Relaxed structures: ScRhGe

Films of ScRhGe with (010) faces were cut to different thicknesses. Each has the bulk's composition, and bare surfaces. The in-plane lattice was held at the bulk's, and all atoms relaxed.

The (010) surface of ScRhGe (Pnma), 4.1 Å film, relaxed in r2SCAN:
12
Lattice="7.3938 0 0 0 6.5413 0 0 0 15.0507" pbc="T T F"
Ge 4.668 1.159 6.114
Ge 6.422 4.43 6.114
Sc 1.37 0.131 6.732
Sc 2.327 3.401 6.732
Rh 6.875 2.055 6.957
Rh 4.216 5.326 6.957
Rh 3.178 1.216 8.094
Rh 0.519 4.486 8.094
Sc 5.067 3.14 8.318
Sc 6.024 6.411 8.318
Ge 0.972 2.111 8.936
Ge 2.725 5.382 8.936

The (010) surface of ScRhGe (Pnma), 4.1 Å film, relaxed in PBEsol:
12
Lattice="7.3635 0 0 0 6.4732 0 0 0 15.0507" pbc="T T F"
Ge 4.687 1.151 6.109
Ge 6.358 4.388 6.109
Sc 1.358 0.118 6.724
Sc 2.324 3.354 6.724
Rh 6.865 2.032 6.963
Rh 4.181 5.268 6.963
Rh 3.183 1.205 8.088
Rh 0.499 4.442 8.088
Sc 5.039 3.119 8.327
Sc 6.006 6.355 8.327
Ge 1.005 2.085 8.942
Ge 2.677 5.322 8.942

The (010) surface of ScRhGe (Pnma), 6.2 Å film, relaxed in r2SCAN:
18
Lattice="7.3938 0 0 0 6.5413 0 0 0 17.1014" pbc="T T F"
Ge 4.054 0.974 6.381
Ge 7.037 4.245 6.381
Rh 6.394 1.86 6.547
Rh 4.697 5.131 6.547
Sc 1.188 0.27 6.645
Sc 2.508 3.541 6.645
Rh 2.788 1.624 8.551
Ge 0.44 2.355 8.551
Sc 5.159 3.251 8.551
Rh 0.909 4.895 8.551
Ge 3.257 5.625 8.551
Sc 5.932 6.522 8.551
Sc 1.188 0.27 10.456
Sc 2.508 3.541 10.456
Rh 6.394 1.86 10.554
Rh 4.697 5.131 10.554
Ge 4.054 0.974 10.72
Ge 7.037 4.245 10.72

The (010) surface of ScRhGe (Pnma), 6.2 Å film, relaxed in PBEsol:
18
Lattice="7.3635 0 0 0 6.4732 0 0 0 17.1014" pbc="T T F"
Ge 4.048 0.974 6.389
Ge 6.997 4.21 6.389
Rh 6.377 1.834 6.552
Rh 4.668 5.071 6.552
Sc 1.197 0.271 6.653
Sc 2.485 3.507 6.653
Rh 2.794 1.61 8.551
Ge 0.438 2.326 8.551
Sc 5.124 3.205 8.551
Rh 0.888 4.847 8.551
Ge 3.244 5.562 8.551
Sc 5.921 6.442 8.551
Sc 1.197 0.271 10.448
Sc 2.485 3.507 10.448
Rh 6.377 1.834 10.549
Rh 4.668 5.071 10.549
Ge 4.048 0.974 10.713
Ge 6.997 4.21 10.713

The (010) surface of ScRhGe (Pnma), 8.2 Å film, relaxed in r2SCAN:
24
Lattice="7.3938 0 0 0 6.5413 0 0 0 19.1521" pbc="T T F"
Ge 4.66 1.334 6.221
Ge 6.43 4.605 6.221
Rh 6.818 2.276 6.668
Rh 4.272 5.546 6.668
Sc 1.303 0.007 6.772
Sc 2.394 3.278 6.772
Rh 3.166 1.251 8.264
Rh 0.531 4.522 8.264
Sc 5.911 0.003 8.577
Sc 5.18 3.274 8.577
Ge 0.681 1.931 8.677
Ge 3.016 5.202 8.677
Ge 4.378 1.339 10.475
Ge 6.712 4.61 10.475
Sc 2.214 3.267 10.575
Sc 1.483 6.538 10.575
Rh 6.863 2.02 10.888
Rh 4.228 5.29 10.888
Sc 5 3.263 12.38
Sc 6.091 6.534 12.38
Rh 3.121 0.995 12.484
Rh 0.575 4.266 12.484
Ge 0.963 1.936 12.931
Ge 2.734 5.207 12.931

The (010) surface of ScRhGe (Pnma), 8.2 Å film, relaxed in PBEsol:
24
Lattice="7.3635 0 0 0 6.4732 0 0 0 19.1521" pbc="T T F"
Ge 4.668 1.316 6.215
Ge 6.377 4.553 6.215
Rh 6.834 2.237 6.69
Rh 4.211 5.473 6.69
Sc 1.294 0.003 6.769
Sc 2.388 3.239 6.769
Rh 3.165 1.227 8.266
Rh 0.517 4.464 8.266
Sc 5.899 0.01 8.553
Sc 5.146 3.246 8.553
Ge 0.707 1.905 8.703
Ge 2.975 5.142 8.703
Ge 4.388 1.331 10.449
Ge 6.657 4.568 10.449
Sc 2.218 3.227 10.599
Sc 1.464 6.464 10.599
Rh 6.846 2.01 10.886
Rh 4.199 5.246 10.886
Sc 4.976 3.234 12.383
Sc 6.069 6.47 12.383
Rh 3.152 1 12.462
Rh 0.53 4.237 12.462
Ge 0.987 1.92 12.937
Ge 2.695 5.157 12.937
